MgZn4S4Se (R3m)

The starting structure is that of ZnS (R3m), with 1/5 of the S replaced by Se and 1/5 of the Zn replaced by Mg in one ordered arrangement.

Method
Structure relaxed by LDA in the program VASP. Relaxed separately: the machine-learned potential PET-MAD-S 1.6.

Computing times, on virtual CPUs of a shared server
Method | k-points | One run
LDA (VASP) | 8×8×8 | 4.1 min on 2 CPUs
PET-MAD-S 1.6 | n/a | under 1 s on 1 CPU
One run is the wall time to compute the 10-atom cell from scratch, at fixed geometry with those k-points, plus any analysis of its bands, orbitals and charges, which differs between methods.

The formation energy's elemental references include the S8 molecule.

Structure
The crystal is trigonal (R3m). Its primitive cell in fractional coordinates:
a, b, c = 3.825, 3.825, 15.851 Å; α, β, γ = 96.93°, 96.93°, 60°
Mg 0.4657 0.4657 0.3972
S 0.3185 0.3185 0.9554
S 0.5174 0.5174 0.5522
S 0.7803 0.7803 0.3408
S 0.0494 0.0494 0.1481
Zn 0.2697 0.2697 0.8092
Zn 0.8662 0.8662 0.5987
Zn 0.7315 0.7315 0.1944
Zn 0.0005 0.0005 0.0016
Se 0.9174 0.9174 0.7523

Mg has 4 S at 2.38 to 2.43 Å.

Properties
Property | Method and value
Band gap (eV) | LDA gives 1.63
Formation energy (eV/atom) | LDA gives −0.957, PET-MAD-S 1.6 gives −1.109
Volume per atom (Å³) | LDA gives 19.88, PET-MAD-S 1.6 gives 20.81
Bulk modulus (GPa) | PET-MAD-S 1.6 gives 68
Harmonic-mean electron mass (m_e) | LDA gives 0.166
Harmonic-mean hole mass (m_e) | LDA gives 0.39
Highest TO phonon at Γ (cm⁻¹) | PET-MAD-S 1.6 gives 392

In LDA the gap is direct; the valence edge is mainly Se p; the conduction edge is mainly Zn s and S s.

Stability
At 0 K, local-orbital PBEsol in the program SIESTA finds no imaginary vibration at the zone centre.